Tetragonal CaAg6Si2 from first principles

The starting structure is a calculated one from the Alexandria database (agm005821102).

We optimised the atoms and lattice with plane-wave r2SCAN in our DFT code, keeping the symmetry. For comparison we relaxed it with the hybrid HSE06 (our DFT code), PBEsol (our DFT code) and the machine-learned potential PET-OMAD-S.

Computing times, on virtual CPUs of a shared AMD EPYC server
Method | k-points | One run
r2SCAN (our DFT code) | 7×7×4 | 39 s on 1 CPU
r2SCAN (VASP) | 7×7×4 | not given
PBEsol (our DFT code) | 7×7×4 | 21 s on 1 CPU
SCAN (VASP) | 7×7×4 | not given
SCAN+rVV10 (VASP) | 7×7×4 | not given
HSE06 (our DFT code) | 7×7×4 | 44 s on 6 CPUs
PET-OMAD-S | n/a | under 1 s on 1 CPU
One run is the wall time to compute the 9-atom cell from scratch, at fixed geometry with those k-points, plus any analysis of its bands, orbitals and charges, which differs between methods.

HSE06 tends to make a metal's bands too wide and its moments too large, so a GGA is often nearer to measurement. The density of states is a broadened average over interpolated bands, and can be 20% or more from the value at the Fermi level itself.

data_CaAg6Si2
_symmetry_space_group_name_H-M 'P4/mmm'
_symmetry_Int_Tables_number 123
_cell_length_a 4.304
_cell_length_b 4.304
_cell_length_c 8.906
_cell_angle_alpha 90
_cell_angle_beta 90
_cell_angle_gamma 90
loop_
_atom_site_label
_atom_site_fract_x
_atom_site_fract_y
_atom_site_fract_z
Si1 0.5 0.5 0.1297
Ca1 0 0 0
Ag1 0 0 0.5
Ag2 0.5 0.5 0.5
Ag3 0 0.5 0.2841

Formation energy (eV/atom): r2SCAN gives −0.148, HSE06 gives −0.128, PBEsol gives −0.182, PET-OMAD-S gives −0.171
Volume per atom (Å³): r2SCAN gives 18.33, HSE06 gives 18.66, PBEsol gives 17.75, PET-OMAD-S gives 17.70
Bulk modulus (GPa): r2SCAN gives 91, HSE06 gives 82, PBEsol gives 100, PET-OMAD-S gives 94
Density of states at E_F (states/eV per atom): r2SCAN gives 0.27, HSE06 gives 0.25, PBEsol gives 0.28
Shear modulus (GPa): r2SCAN gives 33, HSE06 gives 32, PET-OMAD-S gives 31
Debye temperature from elasticity (K): r2SCAN gives 266, HSE06 gives 261, PET-OMAD-S gives 255

It has no band gap in r2SCAN. It has none in HSE06 either. With 10×10×5 k-points in place of 7×7×4, r2SCAN gives a shear modulus of 30 GPa and a Debye temperature from elasticity of 253 K.

At 0 K, PBEsol finds no imaginary vibration at the zone centre.